Relaxed structures: ScNi4Cu

Hydrostatic pressure was applied to ScNi4Cu. The atoms and the lattice relaxed at each pressure.

ScNi4Cu (F-43m), relaxed in LDA (Quantum ESPRESSO):
{"group": "F-43m", "cell": {"a": 6.54}, "sites": [["Cu", "4c", 0.25, 0.25, 0.25], ["Ni", "16e", 0.1244, 0.1244, 0.6244], ["Sc", "4a", 0, 0, 0]]}

ScNi4Cu (F-43m), relaxed in mBEEF (VASP):
{"group": "F-43m", "cell": {"a": 6.643}, "sites": [["Cu", "4c", 0.25, 0.25, 0.25], ["Ni", "16e", 0.1242, 0.1242, 0.6242], ["Sc", "4a", 0, 0, 0]]}

ScNi4Cu (F-43m), relaxed in r2SCAN+rVV10 (our DFT code):
{"group": "F-43m", "cell": {"a": 6.622}, "sites": [["Cu", "4c", 0.25, 0.25, 0.25], ["Ni", "16e", 0.1242, 0.1242, 0.6242], ["Sc", "4a", 0, 0, 0]]}

ScNi4Cu (F-43m), relaxed in HISS (our DFT code):
{"group": "F-43m", "cell": {"a": 6.642}, "sites": [["Cu", "4c", 0.25, 0.25, 0.25], ["Ni", "16e", 0.1241, 0.1241, 0.6241], ["Sc", "4a", 0, 0, 0]]}

ScNi4Cu (F-43m), relaxed in HSE06 (our DFT code):
{"group": "F-43m", "cell": {"a": 6.663}, "sites": [["Cu", "4c", 0.25, 0.25, 0.25], ["Ni", "16e", 0.1241, 0.1241, 0.6241], ["Sc", "4a", 0, 0, 0]]}

ScNi4Cu (F-43m), at 2 GPa, relaxed in r2SCAN (our DFT code):
{"group": "F-43m", "cell": {"a": 6.62}, "sites": [["Cu", "4c", 0.25, 0.25, 0.25], ["Ni", "16e", 0.1243, 0.1243, 0.6243], ["Sc", "4a", 0, 0, 0]]}

ScNi4Cu (F-43m), at 2 GPa, relaxed in PBEsol (our DFT code):
{"group": "F-43m", "cell": {"a": 6.595}, "sites": [["Cu", "4c", 0.25, 0.25, 0.25], ["Ni", "16e", 0.1244, 0.1244, 0.6244], ["Sc", "4a", 0, 0, 0]]}

ScNi4Cu (F-43m), at 2 GPa, relaxed in LDA (Quantum ESPRESSO):
{"group": "F-43m", "cell": {"a": 6.519}, "sites": [["Cu", "4c", 0.25, 0.25, 0.25], ["Ni", "16e", 0.1244, 0.1244, 0.6244], ["Sc", "4a", 0, 0, 0]]}

ScNi4Cu (F-43m), at 2 GPa, relaxed in mBEEF (VASP):
{"group": "F-43m", "cell": {"a": 6.619}, "sites": [["Cu", "4c", 0.25, 0.25, 0.25], ["Ni", "16e", 0.1242, 0.1242, 0.6242], ["Sc", "4a", 0, 0, 0]]}

ScNi4Cu (F-43m), at 2 GPa, relaxed in r2SCAN+rVV10 (our DFT code):
{"group": "F-43m", "cell": {"a": 6.598}, "sites": [["Cu", "4c", 0.25, 0.25, 0.25], ["Ni", "16e", 0.1242, 0.1242, 0.6242], ["Sc", "4a", 0, 0, 0]]}

ScNi4Cu (F-43m), at 2 GPa, relaxed in HISS (our DFT code):
{"group": "F-43m", "cell": {"a": 6.617}, "sites": [["Cu", "4c", 0.25, 0.25, 0.25], ["Ni", "16e", 0.1241, 0.1241, 0.6241], ["Sc", "4a", 0, 0, 0]]}

ScNi4Cu (F-43m), at 2 GPa, relaxed in HSE06 (our DFT code):
{"group": "F-43m", "cell": {"a": 6.637}, "sites": [["Cu", "4c", 0.25, 0.25, 0.25], ["Ni", "16e", 0.1241, 0.1241, 0.6241], ["Sc", "4a", 0, 0, 0]]}

ScNi4Cu (F-43m), at 4 GPa, relaxed in r2SCAN (our DFT code):
{"group": "F-43m", "cell": {"a": 6.597}, "sites": [["Cu", "4c", 0.25, 0.25, 0.25], ["Ni", "16e", 0.1243, 0.1243, 0.6243], ["Sc", "4a", 0, 0, 0]]}

ScNi4Cu (F-43m), at 4 GPa, relaxed in PBEsol (our DFT code):
{"group": "F-43m", "cell": {"a": 6.572}, "sites": [["Cu", "4c", 0.25, 0.25, 0.25], ["Ni", "16e", 0.1244, 0.1244, 0.6244], ["Sc", "4a", 0, 0, 0]]}

ScNi4Cu (F-43m), at 4 GPa, relaxed in LDA (Quantum ESPRESSO):
{"group": "F-43m", "cell": {"a": 6.498}, "sites": [["Cu", "4c", 0.25, 0.25, 0.25], ["Ni", "16e", 0.1244, 0.1244, 0.6244], ["Sc", "4a", 0, 0, 0]]}

ScNi4Cu (F-43m), at 4 GPa, relaxed in mBEEF (VASP):
{"group": "F-43m", "cell": {"a": 6.595}, "sites": [["Cu", "4c", 0.25, 0.25, 0.25], ["Ni", "16e", 0.1242, 0.1242, 0.6242], ["Sc", "4a", 0, 0, 0]]}

ScNi4Cu (F-43m), at 4 GPa, relaxed in r2SCAN+rVV10 (our DFT code):
{"group": "F-43m", "cell": {"a": 6.575}, "sites": [["Cu", "4c", 0.25, 0.25, 0.25], ["Ni", "16e", 0.1242, 0.1242, 0.6242], ["Sc", "4a", 0, 0, 0]]}

ScNi4Cu (F-43m), at 4 GPa, relaxed in HISS (our DFT code):
{"group": "F-43m", "cell": {"a": 6.592}, "sites": [["Cu", "4c", 0.25, 0.25, 0.25], ["Ni", "16e", 0.1241, 0.1241, 0.6241], ["Sc", "4a", 0, 0, 0]]}

ScNi4Cu (F-43m), at 4 GPa, relaxed in HSE06 (our DFT code):
{"group": "F-43m", "cell": {"a": 6.611}, "sites": [["Cu", "4c", 0.25, 0.25, 0.25], ["Ni", "16e", 0.1241, 0.1241, 0.6241], ["Sc", "4a", 0, 0, 0]]}

ScNi4Cu (F-43m), at 6 GPa, relaxed in r2SCAN (our DFT code):
{"group": "F-43m", "cell": {"a": 6.574}, "sites": [["Cu", "4c", 0.25, 0.25, 0.25], ["Ni", "16e", 0.1243, 0.1243, 0.6243], ["Sc", "4a", 0, 0, 0]]}

ScNi4Cu (F-43m), at 6 GPa, relaxed in PBEsol (our DFT code):
{"group": "F-43m", "cell": {"a": 6.55}, "sites": [["Cu", "4c", 0.25, 0.25, 0.25], ["Ni", "16e", 0.1244, 0.1244, 0.6244], ["Sc", "4a", 0, 0, 0]]}

ScNi4Cu (F-43m), at 6 GPa, relaxed in LDA (Quantum ESPRESSO):
{"group": "F-43m", "cell": {"a": 6.478}, "sites": [["Cu", "4c", 0.25, 0.25, 0.25], ["Ni", "16e", 0.1244, 0.1244, 0.6244], ["Sc", "4a", 0, 0, 0]]}

ScNi4Cu (F-43m), at 6 GPa, relaxed in mBEEF (VASP):
{"group": "F-43m", "cell": {"a": 6.573}, "sites": [["Cu", "4c", 0.25, 0.25, 0.25], ["Ni", "16e", 0.1242, 0.1242, 0.6242], ["Sc", "4a", 0, 0, 0]]}

ScNi4Cu (F-43m), at 6 GPa, relaxed in r2SCAN+rVV10 (our DFT code):
{"group": "F-43m", "cell": {"a": 6.554}, "sites": [["Cu", "4c", 0.25, 0.25, 0.25], ["Ni", "16e", 0.1242, 0.1242, 0.6242], ["Sc", "4a", 0, 0, 0]]}

ScNi4Cu (F-43m), at 6 GPa, relaxed in HISS (our DFT code):
{"group": "F-43m", "cell": {"a": 6.57}, "sites": [["Cu", "4c", 0.25, 0.25, 0.25], ["Ni", "16e", 0.1241, 0.1241, 0.6241], ["Sc", "4a", 0, 0, 0]]}

ScNi4Cu (F-43m), at 6 GPa, relaxed in HSE06 (our DFT code):
{"group": "F-43m", "cell": {"a": 6.588}, "sites": [["Cu", "4c", 0.25, 0.25, 0.25], ["Ni", "16e", 0.1241, 0.1241, 0.6241], ["Sc", "4a", 0, 0, 0]]}
